Relaxed structures: Ba2TiNbO6

One point defect at a time was put into Ba2TiNbO6: Ti interstitial; Nb interstitial. The perfect cell has 30 atoms. Its lattice was held, and the atoms relaxed.

A neutral Ti interstitial in Ba2TiNbO6 (P4/mmm), 30-atom cell, relaxed in r2SCAN (VASP):
31
Lattice="0 -5.7333 0 -8.0975 0 0 0 -2.8666 -8.5999" pbc="T T T"
Ba -1.661 -5.823 -8.555
Nb -3.751 -2.959 -8.581
Ti -7.864 -2.963 -8.544
O -5.845 -2.971 -8.489
O -1.693 -2.917 -8.547
Ba -5.907 -6.125 -8.246
O -7.835 -7.272 -7.071
O -3.767 -7.244 -7.08
O -7.837 -4.405 -7.136
O -3.745 -4.389 -7.124
Ti -7.874 -5.78 -5.687
O -5.814 -5.78 -5.687
Nb -3.734 -5.78 -5.687
O -1.734 -5.78 -5.687
Ba -5.878 -2.913 -5.687
Ba -1.687 -2.913 -5.687
O -7.835 -4.287 -4.303
O -3.767 -4.315 -4.294
O -7.837 -1.421 -4.238
O -3.745 -1.437 -4.25
Ba -5.907 -5.434 -3.128
O -5.845 -2.855 -2.885
Ba -1.661 -5.736 -2.819
Ti -7.864 -2.863 -2.83
Nb -3.751 -2.867 -2.793
O -1.693 -2.909 -2.827
O -7.788 -4.346 -1.387
O -3.769 -4.346 -1.387
O -7.762 -1.48 -1.387
Ti -5.625 -1.48 -1.387
O -3.539 -1.48 -1.387

A neutral Ti interstitial in Ba2TiNbO6 (P4/mmm), 30-atom cell, relaxed in PBEsol (Quantum ESPRESSO):
31
Lattice="0 -5.7053 0 -8.0567 0 0 0 -2.8527 -8.558" pbc="T T T"
Ba -1.653 -5.793 -8.514
Ti -7.816 -2.95 -8.505
Nb -3.73 -2.939 -8.532
O -1.688 -2.903 -8.508
O -5.809 -2.961 -8.444
Ba -5.876 -6.1 -8.201
O -7.795 -4.384 -7.104
O -3.726 -4.366 -7.094
O -7.799 -7.24 -7.033
O -3.74 -7.213 -7.047
Ti -7.833 -5.751 -5.659
O -5.783 -5.751 -5.659
Nb -3.714 -5.751 -5.659
O -1.72 -5.751 -5.659
Ba -5.849 -2.899 -5.659
Ba -1.674 -2.899 -5.659
O -7.799 -4.263 -4.285
O -3.74 -4.29 -4.271
O -7.795 -1.414 -4.215
O -3.726 -1.432 -4.225
Ba -5.876 -5.403 -3.118
O -5.809 -2.837 -2.874
Ba -1.653 -5.709 -2.805
Nb -3.73 -2.859 -2.787
O -1.688 -2.895 -2.81
Ti -7.816 -2.848 -2.813
O -7.746 -4.325 -1.38
O -3.755 -4.325 -1.38
O -7.728 -1.472 -1.38
Ti -5.619 -1.472 -1.38
O -3.55 -1.472 -1.38

A neutral Nb interstitial in Ba2TiNbO6 (P4/mmm), 30-atom cell, relaxed in r2SCAN (VASP):
31
Lattice="0 -5.7333 0 -8.0975 0 0 0 -2.8666 -8.5999" pbc="T T T"
Nb -3.693 -8.555 -8.575
Ba -1.592 -5.69 -8.598
O -7.759 -7.167 -7.167
Nb -5.568 -7.167 -7.167
O -3.392 -7.167 -7.167
O -7.719 -4.3 -7.167
O -3.683 -4.3 -7.167
Nb -3.693 -5.779 -5.758
Ti -7.803 -5.771 -5.706
O -1.632 -5.724 -5.714
Ba -1.592 -2.91 -5.735
O -5.774 -5.74 -5.574
Ba -5.837 -3.205 -5.408
O -3.684 -4.326 -4.265
O -7.779 -1.485 -4.312
O -3.665 -1.463 -4.291
O -7.784 -4.355 -4.244
Ba -5.806 -5.733 -2.867
Ba -1.624 -5.733 -2.867
Ti -7.811 -2.867 -2.867
O -5.737 -2.867 -2.867
Nb -3.658 -2.867 -2.867
O -1.667 -2.867 -2.867
O -7.784 -1.378 -1.489
O -3.684 -1.407 -1.468
O -3.665 -4.27 -1.443
O -7.779 -4.248 -1.422
Ba -5.837 -2.529 -0.325
O -5.774 -5.727 -0.16
Ti -7.803 -5.696 -0.027
O -1.632 -0.009 -0.019

A neutral Nb interstitial in Ba2TiNbO6 (P4/mmm), 30-atom cell, relaxed in PBEsol (Quantum ESPRESSO):
31
Lattice="0 -5.7053 0 -8.0567 0 0 0 -2.8527 -8.558" pbc="T T T"
Ba -1.586 -5.66 -8.556
Nb -3.667 -8.518 -8.541
O -7.731 -7.132 -7.132
Nb -5.562 -7.132 -7.132
O -3.402 -7.132 -7.132
O -7.676 -4.279 -7.132
O -3.671 -4.279 -7.132
Ti -7.753 -5.749 -5.686
Nb -3.667 -5.746 -5.722
O -1.625 -5.697 -5.689
Ba -1.586 -2.898 -5.707
O -5.738 -5.722 -5.546
Ba -5.81 -3.202 -5.373
O -7.736 -1.483 -4.294
O -3.646 -1.457 -4.274
O -7.747 -4.341 -4.219
O -3.66 -4.311 -4.245
Ba -5.778 -5.705 -2.853
Ba -1.611 -5.705 -2.853
Ti -7.77 -2.853 -2.853
O -5.708 -2.853 -2.853
Nb -3.64 -2.853 -2.853
O -1.654 -2.853 -2.853
O -7.747 -1.365 -1.487
O -3.66 -1.395 -1.461
O -7.736 -4.223 -1.412
O -3.646 -4.248 -1.431
Ba -5.81 -2.504 -0.332
O -5.738 -5.688 -0.159
Ti -7.753 -5.661 -0.02
O -1.625 -0.009 -0.016
